NiVP2 (P63/mmc)

This crystal was built from NiMoP2 (P63/mmc) by replacing Mo by V.

r2SCAN: meta-GGA DFT (our DFT code), gave the structure
HSE06: hybrid DFT (our DFT code), relaxed for itself

Computing times, on virtual CPUs of a shared Intel Xeon server
Method | k-points | One run
r2SCAN (our DFT code) | 13×13×4 | 71 s on 1 CPU
r2SCAN+rVV10 (our DFT code) | 13×13×4 | 46 s on 1 CPU
HISS (our DFT code) | 11×11×3 | 61 s on 4 CPUs
HSE06 (our DFT code) | 11×11×3 | 63 s on 4 CPUs
PBEsol+DMFT (w2dynamics) | 16×16×4 | not given
One run is the wall time to compute the 8-atom cell from scratch, at fixed geometry with those k-points, plus any analysis of its bands, orbitals and charges, which differs between methods. DMFT's k-points and times are for primitive cells, which can have fewer atoms, and one run covers its bands and all the iterations of its loop.

The properties listed below are for a state with no moment on Ni. The formation energy's elemental references include orthorhombic P. The resistivity is only the part that phonons cause in a perfect, ordered crystal, by the Boltzmann equation with harmonic phonons and no thermal expansion. In tests, half of 74 compounds measured 1.1 to 2 times r2SCAN's value, or 1.2 to 2.1 times PBEsol's, in part from their defects. A quarter measured more, carbides often several times as much, and a few about a third less than was computed. The mean over directions is the inverse of the mean conductivity, and is near a polycrystal's value. HSE06 tends to make a metal's bands too wide and its moments too large, so a GGA is often nearer to measurement.

Formation energy (eV/atom): r2SCAN gives −0.684, HSE06 gives −0.724
Volume per atom (Å³): r2SCAN gives 12.82, HSE06 gives 12.53
Resistivity from phonons at 300 K (mean over directions), in μΩ cm: r2SCAN gives 25.4

It has no band gap in r2SCAN, and the states at the Fermi level are mainly V d and Ni d. It has none in HISS or HSE06 either. VdW-DF2 in the program VASP disagrees on the volume per atom, giving 14.17 Å³. Dynamical mean-field theory (PBEsol+DMFT in w2dynamics; U = 8.5 eV and J = 0.93 eV on Ni d; U = 4.9 eV and J = 0.64 eV on V d; a static U of 2 eV on P p) describes the paramagnet at 600 K. Such results depend on U and J, and some true Mott insulators stay metals. The paramagnet is a Fermi liquid. It has a mass enhancement of 1.2 and no large unscreened d moment.

At 0 K, r2SCAN finds no imaginary vibration in a supercell of 400 atoms, though the machine-learned potential SevenNet-l3i5 finds it unstable, with imaginary vibration in a supercell of 32 atoms (down to 111i cm⁻¹).

{"space_group": "P63/mmc (No. 194)", "abc_angstrom": [3.285, 3.285, 10.973], "angles": [90, 90, 120], "sites": [["P", "4f", 0.3333, 0.6667, 0.1164], ["Ni", "2a", 0, 0, 0], ["V", "2b", 0, 0, 0.25]]}